Relaxed structures: InAlSe2

In InAlSe2, one Se atom in 16 was replaced by P, Cl or Te. All runs used one cell of 32 atoms, in which the atoms and the lattice relaxed.

InAlSe2 (I4/mcm), relaxed in r2SCAN (VASP):
{"group": "I4/mcm", "cell": {"a": 8.257, "c": 6.041}, "sites": [["Al", "4b", 0, 0.5, 0.25], ["In", "4c", 0, 0, 0], ["Se", "8h", 0.1588, 0.3412, 0.5]]}

InAlSe2 (I4/mcm), relaxed in PBEsol (VASP):
{"group": "I4/mcm", "cell": {"a": 8.128, "c": 6.013}, "sites": [["Al", "4b", 0, 0.5, 0.25], ["In", "4c", 0, 0, 0], ["Se", "8h", 0.1629, 0.3371, 0.5]]}

P substituting for Se in InAlSe2 (I4/mcm), 1 in 16, relaxed in r2SCAN (VASP):
{"group": "Imm2", "cell": {"a": 11.519, "b": 12.112, "c": 11.582}, "sites": [["Al", "4d", 0, 0.1228, 0.9916], ["Al", "4d", 0, 0.1252, 0.5018], ["Al", "4d", 0, 0.3753, 0.4976], ["Al", "4d", 0, 0.3761, 0.005], ["In", "4c", 0.2223, 0, 0.7549], ["In", "4c", 0.25, 0.5, 0.7469], ["In", "8e", 0.2494, 0.2513, 0.25], ["P", "2a", 0, 0, 0.8367], ["Se", "2a", 0, 0, 0.1559], ["Se", "2b", 0, 0.5, 0.1642], ["Se", "2b", 0, 0.5, 0.8433], ["Se", "4c", 0.1607, 0, 0.5029], ["Se", "4c", 0.1609, 0.5, 0.4979], ["Se", "4d", 0, 0.2481, 0.3399], ["Se", "4d", 0, 0.2527, 0.6591], ["Se", "8e", 0.1604, 0.2506, 0.0012]]}

P substituting for Se in InAlSe2 (I4/mcm), 1 in 16, relaxed in PBEsol (VASP):
{"group": "Imm2", "cell": {"a": 11.307, "b": 12.092, "c": 11.38}, "sites": [["Al", "4d", 0, 0.122, 0.9883], ["Al", "4d", 0, 0.1248, 0.5024], ["Al", "4d", 0, 0.3752, 0.4985], ["Al", "4d", 0, 0.3757, 0.0055], ["In", "4c", 0.2295, 0, 0.7542], ["In", "4c", 0.2486, 0, 0.2481], ["In", "8e", 0.25, 0.2501, 0.251], ["P", "2a", 0, 0, 0.8291], ["Se", "2a", 0, 0, 0.1579], ["Se", "2b", 0, 0.5, 0.1698], ["Se", "2b", 0, 0.5, 0.8402], ["Se", "4c", 0.1651, 0.5, 0.4982], ["Se", "4c", 0.1653, 0, 0.5018], ["Se", "4d", 0, 0.2481, 0.3365], ["Se", "4d", 0, 0.2522, 0.6642], ["Se", "8e", 0.1646, 0.2504, 0.0009]]}

Cl substituting for Se in InAlSe2 (I4/mcm), 1 in 16, relaxed in r2SCAN (VASP):
{"group": "Imm2", "cell": {"a": 11.853, "b": 12.104, "c": 11.806}, "sites": [["Al", "4d", 0, 0.1247, 0.4976], ["Al", "4d", 0, 0.1288, 0.0153], ["Al", "4d", 0, 0.3734, 0.9938], ["Al", "4d", 0, 0.3745, 0.5012], ["Cl", "2a", 0, 0, 0.8703], ["In", "4c", 0.234, 0.5, 0.2419], ["In", "4c", 0.2464, 0.5, 0.7505], ["In", "8e", 0.2492, 0.25, 0.7478], ["Se", "2a", 0, 0, 0.1649], ["Se", "2b", 0, 0.5, 0.1515], ["Se", "2b", 0, 0.5, 0.8391], ["Se", "4c", 0.156, 0.5, 0.4999], ["Se", "4c", 0.1568, 0, 0.497], ["Se", "4d", 0, 0.2469, 0.6572], ["Se", "4d", 0, 0.2514, 0.3425], ["Se", "8e", 0.1563, 0.2477, 0.9973]]}

Cl substituting for Se in InAlSe2 (I4/mcm), 1 in 16, relaxed in PBEsol (VASP):
{"group": "Imm2", "cell": {"a": 11.639, "b": 12.049, "c": 11.624}, "sites": [["Al", "4d", 0, 0.1248, 0.4961], ["Al", "4d", 0, 0.1292, 0.0184], ["Al", "4d", 0, 0.3737, 0.9945], ["Al", "4d", 0, 0.3747, 0.4998], ["Cl", "2a", 0, 0, 0.8703], ["In", "4c", 0.2366, 0.5, 0.2429], ["In", "4c", 0.2464, 0.5, 0.7502], ["In", "8e", 0.2488, 0.2501, 0.7471], ["Se", "2a", 0, 0, 0.1718], ["Se", "2b", 0, 0.5, 0.1559], ["Se", "2b", 0, 0.5, 0.8355], ["Se", "4c", 0.1604, 0.5, 0.4988], ["Se", "4c", 0.161, 0, 0.4961], ["Se", "4d", 0, 0.2472, 0.6594], ["Se", "4d", 0, 0.2515, 0.337], ["Se", "8e", 0.1607, 0.2479, 0.998]]}

Te substituting for Se in InAlSe2 (I4/mcm), 1 in 16, relaxed in r2SCAN (VASP):
{"group": "Imm2", "cell": {"a": 11.749, "b": 12.123, "c": 11.751}, "sites": [["Al", "4d", 0, 0.1253, 0.4982], ["Al", "4d", 0, 0.1284, 0.008], ["Al", "4d", 0, 0.3754, 0.4952], ["Al", "4d", 0, 0.3754, 0.0034], ["In", "4c", 0.2438, 0.5, 0.2521], ["In", "4c", 0.2499, 0.5, 0.755], ["In", "8e", 0.2478, 0.2505, 0.2459], ["Se", "2a", 0, 0, 0.1621], ["Se", "2b", 0, 0.5, 0.1616], ["Se", "2b", 0, 0.5, 0.8457], ["Se", "4c", 0.1578, 0, 0.4991], ["Se", "4c", 0.1581, 0.5, 0.4956], ["Se", "4d", 0, 0.2487, 0.3392], ["Se", "4d", 0, 0.2524, 0.6541], ["Se", "8e", 0.1585, 0.2517, 0.0043], ["Te", "2a", 0, 0, 0.8298]]}

Te substituting for Se in InAlSe2 (I4/mcm), 1 in 16, relaxed in PBEsol (VASP):
{"group": "Imm2", "cell": {"a": 11.576, "b": 12.07, "c": 11.528}, "sites": [["Al", "4d", 0, 0.1252, 0.5006], ["Al", "4d", 0, 0.1281, 0.0063], ["Al", "4d", 0, 0.3752, 0.0009], ["Al", "4d", 0, 0.3754, 0.497], ["In", "4c", 0.2436, 0.5, 0.2488], ["In", "4c", 0.2493, 0.5, 0.7515], ["In", "8e", 0.2493, 0.2506, 0.2495], ["Se", "2a", 0, 0, 0.1654], ["Se", "2b", 0, 0.5, 0.1637], ["Se", "2b", 0, 0.5, 0.8389], ["Se", "4c", 0.1617, 0, 0.5007], ["Se", "4c", 0.162, 0.5, 0.4973], ["Se", "4d", 0, 0.2484, 0.3367], ["Se", "4d", 0, 0.2526, 0.6607], ["Se", "8e", 0.1624, 0.2515, 0.0023], ["Te", "2a", 0, 0, 0.8237]]}
